Monoclinic WMo3Se4Te4 from first principles

The starting structure is that of MoSe2 (R3m), with 1/2 of the Se replaced by Te and 1/4 of the Mo replaced by W in one ordered arrangement.

Structure relaxed by HSE06+D3 in the program VASP. Relaxed separately: r2SCAN+D3(BJ) (our DFT code) and the machine-learned potential PET-OMat-S+D3(BJ).

Computing times, on virtual CPUs of a shared AMD EPYC server
Method | k-points | One run
HSE06+D3 (VASP) | 4×4×1 | not given
r2SCAN+D3(BJ) (our DFT code) | 7×7×2 | 3.1 min on 1 CPU
r2SCAN+D3(BJ)-ATM (our DFT code) | 7×7×2 | 1.9 min on 1 CPU
HSEsol (VASP) | 4×4×1 | not given
PET-OMat-S+D3(BJ) | n/a | under 1 s on 1 CPU
One run is the wall time to compute the 12-atom cell from scratch, at fixed geometry with those k-points, plus any analysis of its bands, orbitals and charges, which differs between methods. Semilocal runs correct the energies, forces and stresses of HSE06+D3 (VASP) for a coarse k-mesh, and a single run's time leaves them out.

Spin-orbit coupling is left out of the properties listed below, though the crystal holds Te and W. HSE06+D3 (VASP): In tests on layered crystals, this functional mostly had a layer's own lattice within 1%, but put the layers 2 to 3% too far apart. The HSE06+D3 k-mesh is coarse, which can put its gap about 0.1 eV off.

Property | Method and value
Band gap (eV) | HSE06+D3 gives 1.24, r2SCAN+D3(BJ) gives 0.85
Formation energy (eV/atom) | r2SCAN+D3(BJ) gives −0.457, PET-OMat-S+D3(BJ) gives −0.418
Volume per atom (Å³) | HSE06+D3 gives 22.31, r2SCAN+D3(BJ) gives 22.81, PET-OMat-S+D3(BJ) gives 21.76
Bulk modulus (GPa) | PET-OMat-S+D3(BJ) gives 55

In HSE06+D3 the gap is indirect.

At 0 K, PET-OMat-S+D3(BJ) finds no imaginary vibration in a supercell of 24 atoms.

The crystal is monoclinic (Cm). Its primitive cell in extended XYZ format, in Å:
12
Lattice="0 -3.3782 0 -6.8422 1.6891 0.028 1.618 0 -11.5913" pbc="T T T"
Se -1.536 -1.689 -1.201
Se -1.129 0 -4.101
Se -0.725 -1.689 -6.991
Se -0.321 0 -9.89
Mo 0.593 -1.689 -4.843
Mo 0.991 0 -7.737
Mo 1.397 -1.689 -10.629
Te -4.96 0 -0.688
Te -4.548 -1.689 -3.599
Te -4.153 0 -6.492
Te -3.749 -1.689 -9.384
W 0.182 0 -1.953